Relaxed structures: SnS

In SnS, one Sn atom in 16 was replaced by Ni, As or Mo. All runs used one cell of 32 atoms, in which the atoms and the lattice relaxed.

Ni substituting for Sn in SnS (Pnma), 1 in 16, spin-polarized, relaxed in r2SCAN:
32
Lattice="-0.0193 0 -9.1673 -0.0097 -7.835 -4.5836 -11.3399 0 -0.0276" pbc="T T T"
Ni -9.422 -6.856 -12.684
Sn -4.326 -6.856 -12.084
S -1.757 -6.856 -11.544
S -9.65 -4.996 -11.49
Sn -7.082 -4.89 -10.843
Sn -1.389 -4.904 -9.825
S -3.969 -4.894 -9.249
S -3.963 -0.98 -9.231
S -7.426 -6.856 -9.12
S -7.453 -2.927 -9.136
Sn -10.013 -6.856 -8.568
Sn -10.026 -2.883 -8.588
Sn -4.331 -6.856 -7.529
Sn -4.314 -2.942 -7.516
S -1.757 -6.856 -6.968
S -9.673 -4.869 -6.864
S -1.74 -2.955 -6.938
S -9.641 -0.88 -6.906
Sn -7.12 -4.895 -6.289
Sn -7.072 -0.986 -6.259
Sn -1.377 -4.918 -5.218
Sn -1.379 -0.972 -5.241
S -3.96 -0.983 -4.665
S -7.471 -6.856 -4.59
S -3.953 -4.897 -4.647
S -7.443 -2.95 -4.552
Sn -10.016 -2.993 -4.005
Sn -4.305 -2.934 -2.933
S -1.73 -2.922 -2.355
S -9.664 -1.007 -2.281
Sn -7.11 -0.981 -1.705
Sn -1.367 -0.958 -0.634

Ni substituting for Sn in SnS (Pnma), 1 in 16, spin-polarized, relaxed in PBEsol (doubtful):
32
Lattice="-0.0512 0 -8.5051 -0.0256 -7.8754 -4.2526 -11.0784 0 -0.0655" pbc="T T T"
Ni -9.157 -6.891 -11.498
Sn -4.305 -6.891 -11.143
S -1.693 -6.891 -10.829
S -9.547 -4.952 -10.645
Sn -6.945 -4.938 -10.195
Sn -1.367 -4.923 -9.066
Sn -1.344 -0.968 -8.998
S -3.979 -4.926 -8.664
S -3.978 -0.98 -8.661
S -7.214 -6.891 -8.399
S -7.219 -2.944 -8.437
Sn -9.836 -6.891 -8.082
Sn -9.826 -2.939 -8.137
Sn -4.261 -6.891 -6.876
Sn -4.282 -2.958 -6.899
S -1.652 -6.891 -6.542
S -1.679 -2.969 -6.538
S -9.545 -4.887 -6.368
S -9.521 -0.955 -6.393
Sn -6.974 -4.94 -5.948
Sn -6.92 -0.969 -5.943
Sn -1.341 -0.983 -4.813
Sn -1.319 -4.939 -4.745
S -3.953 -4.926 -4.409
S -3.953 -0.98 -4.412
S -7.352 -6.891 -4.227
S -7.194 -2.963 -4.185
Sn -9.8 -2.968 -3.885
Sn -4.257 -2.949 -2.646
S -1.654 -2.938 -2.286
S -9.519 -1.02 -2.115
Sn -6.948 -0.967 -1.695

Ni substituting for Sn in SnS (Pnma), 1 in 16, spin-polarized, relaxed in HSE06:
32
Lattice="-0.0194 0 -9.0406 -0.0097 -7.8579 -4.5203 -11.3949 0 -0.0272" pbc="T T T"
Ni -9.487 -6.876 -12.546
Sn -4.336 -6.876 -11.905
S -1.768 -6.876 -11.396
S -9.681 -4.993 -11.319
Sn -7.11 -4.901 -10.703
Sn -1.414 -4.919 -9.672
S -3.989 -4.91 -9.133
S -3.99 -0.983 -9.122
S -7.468 -6.876 -8.99
S -7.491 -2.944 -8.999
Sn -10.05 -6.876 -8.451
Sn -10.061 -2.904 -8.476
Sn -4.35 -6.876 -7.41
Sn -4.332 -2.95 -7.402
S -1.782 -6.876 -6.882
S -1.761 -2.956 -6.86
S -9.671 -0.9 -6.798
S -9.707 -4.89 -6.742
Sn -7.149 -4.902 -6.218
Sn -7.1 -0.992 -6.182
Sn -1.404 -0.975 -5.152
Sn -1.413 -4.923 -5.139
S -3.98 -4.91 -4.602
S -3.98 -0.984 -4.612
S -7.464 -6.876 -4.507
S -7.482 -2.95 -4.478
Sn -10.051 -2.989 -3.956
Sn -4.322 -2.944 -2.882
S -1.751 -2.937 -2.34
S -9.697 -1.003 -2.222
Sn -7.139 -0.991 -1.698
Sn -1.403 -0.971 -0.618

As substituting for Sn in SnS (Pnma), 1 in 16, relaxed in r2SCAN:
32
Lattice="0.0342 0 -9.0184 0.0171 -7.816 -4.5092 -11.4701 0 0.0474" pbc="T T T"
As -10.003 -6.839 -12.668
Sn -4.389 -6.839 -11.95
S -1.752 -6.839 -11.413
S -9.705 -5.052 -11.254
Sn -7.053 -4.932 -10.67
Sn -1.384 -4.916 -9.651
Sn -1.344 -0.958 -9.544
S -3.946 -4.894 -9.066
S -3.952 -0.994 -9.113
S -7.467 -6.839 -8.929
S -7.501 -2.969 -8.948
Sn -10.067 -2.938 -8.413
Sn -10.081 -6.839 -8.315
Sn -4.291 -6.839 -7.309
Sn -4.286 -2.939 -7.346
S -1.703 -6.839 -6.778
S -1.709 -2.942 -6.817
S -9.722 -0.81 -6.745
S -9.691 -4.865 -6.623
Sn -7.07 -0.93 -6.16
Sn -7.085 -4.897 -6.105
Sn -1.401 -0.946 -5.141
Sn -1.361 -4.904 -5.035
S -3.969 -4.868 -4.604
S -3.963 -0.968 -4.557
S -7.33 -6.839 -4.355
S -7.518 -2.893 -4.439
Sn -10.084 -2.924 -3.903
Sn -4.303 -2.923 -2.836
S -1.726 -2.92 -2.308
S -9.708 -0.997 -2.113
Sn -7.102 -0.965 -1.595

As substituting for Sn in SnS (Pnma), 1 in 16, relaxed in PBEsol (doubtful: it relaxed to a cell whose proportions differ from the given one's by over 8%):
32
Lattice="-0.0017 0 -8.3275 -0.0008 -7.8674 -4.1638 -11.2953 0 -0.0012" pbc="T T T"
Sn -4.293 -6.884 -10.824
S -1.672 -6.884 -10.555
S -9.643 -5.088 -10.451
Sn -6.952 -4.953 -10.014
Sn -1.368 -4.923 -8.741
Sn -1.327 -0.952 -8.694
S -3.979 -4.924 -8.44
S -3.963 -0.982 -8.444
S -7.373 -6.884 -8.212
S -7.382 -2.992 -8.234
Sn -9.986 -2.935 -7.937
Sn -10.01 -6.884 -7.821
Sn -4.298 -6.884 -6.607
Sn -4.271 -2.951 -6.644
S -1.663 -2.962 -6.353
S -1.672 -6.884 -6.343
S -9.642 -0.812 -6.287
S -9.638 -4.905 -6.073
Sn -7.01 -4.888 -5.871
Sn -6.952 -0.948 -5.85
Sn -1.367 -0.978 -4.577
Sn -1.326 -4.949 -4.53
S -3.963 -4.919 -4.28
S -3.978 -0.977 -4.276
S -7.381 -2.908 -4.07
S -7.36 -6.884 -4.035
Sn -9.985 -2.966 -3.774
As -9.729 -6.884 -3.654
Sn -4.27 -2.949 -2.48
S -1.662 -2.938 -2.189
S -9.637 -0.996 -1.909
Sn -7.01 -1.012 -1.707

Mo substituting for Sn in SnS (Pnma), 1 in 16, spin-polarized, relaxed in r2SCAN:
32
Lattice="0.0259 0 -8.7095 0.013 -7.956 -4.3547 -11.6288 0 0.0397" pbc="T T T"
Sn -4.41 -6.962 -11.339
S -9.85 -5.189 -11.077
S -1.8 -6.962 -10.967
Sn -7.302 -5.009 -10.383
Sn -1.403 -4.979 -9.217
Sn -1.459 -0.959 -9.109
S -3.985 -4.969 -8.729
S -4.046 -0.997 -8.729
S -7.715 -6.962 -8.605
S -7.642 -3.03 -8.638
Sn -10.216 -2.663 -8.437
Sn -10.277 -6.962 -8.042
Sn -4.354 -6.962 -7.026
Sn -4.349 -2.988 -6.982
S -9.863 -0.778 -6.723
S -1.785 -6.962 -6.506
S -1.771 -3 -6.546
S -9.781 -5.204 -6.043
Sn -7.109 -4.952 -5.976
Sn -7.315 -0.958 -6.029
Sn -1.416 -0.988 -4.863
Sn -1.472 -5.008 -4.755
S -4.059 -4.97 -4.374
S -3.998 -0.998 -4.374
S -7.319 -6.962 -4.264
S -7.655 -2.937 -4.283
Mo -9.798 -6.962 -4.168
Sn -10.229 -3.304 -4.082
Sn -4.362 -2.979 -2.627
S -1.784 -2.967 -2.191
S -9.794 -0.763 -1.689
Sn -7.122 -1.015 -1.621

Mo substituting for Sn in SnS (Pnma), 1 in 16, spin-polarized, relaxed in PBEsol (doubtful: it relaxed to a cell whose proportions differ from the given one's by over 8%):
32
Lattice="0.0081 0 -8.0208 0.0041 -7.9398 -4.0104 -11.5228 0 0.0131" pbc="T T T"
S -9.767 -5.214 -10.2
Sn -4.341 -6.947 -10.141
S -1.735 -6.947 -10.056
Sn -7.12 -4.977 -9.825
Sn -1.37 -4.94 -8.163
Sn -1.452 -0.955 -8.161
S -4.006 -4.95 -8.058
S -4.065 -0.993 -8.054
S -7.598 -3.047 -7.958
Sn -10.191 -6.947 -7.904
S -7.528 -6.947 -7.945
Sn -10.19 -2.724 -7.918
Sn -4.37 -6.947 -6.208
Sn -4.341 -2.974 -6.16
S -9.771 -0.741 -6.19
S -1.755 -6.947 -6.052
S -1.693 -2.99 -6.044
Sn -7.103 -4.928 -5.852
Sn -7.124 -0.978 -5.814
S -9.766 -5.202 -5.712
Sn -1.456 -5 -4.15
Sn -1.374 -1.015 -4.152
S -7.473 -6.947 -3.959
S -4.069 -4.962 -4.044
S -4.01 -1.005 -4.047
Mo -9.789 -6.947 -3.942
Sn -10.194 -3.23 -3.908
S -7.602 -2.908 -3.948
Sn -4.345 -2.981 -2.15
S -1.697 -2.965 -2.034
Sn -7.107 -1.027 -1.842
S -9.77 -0.753 -1.701
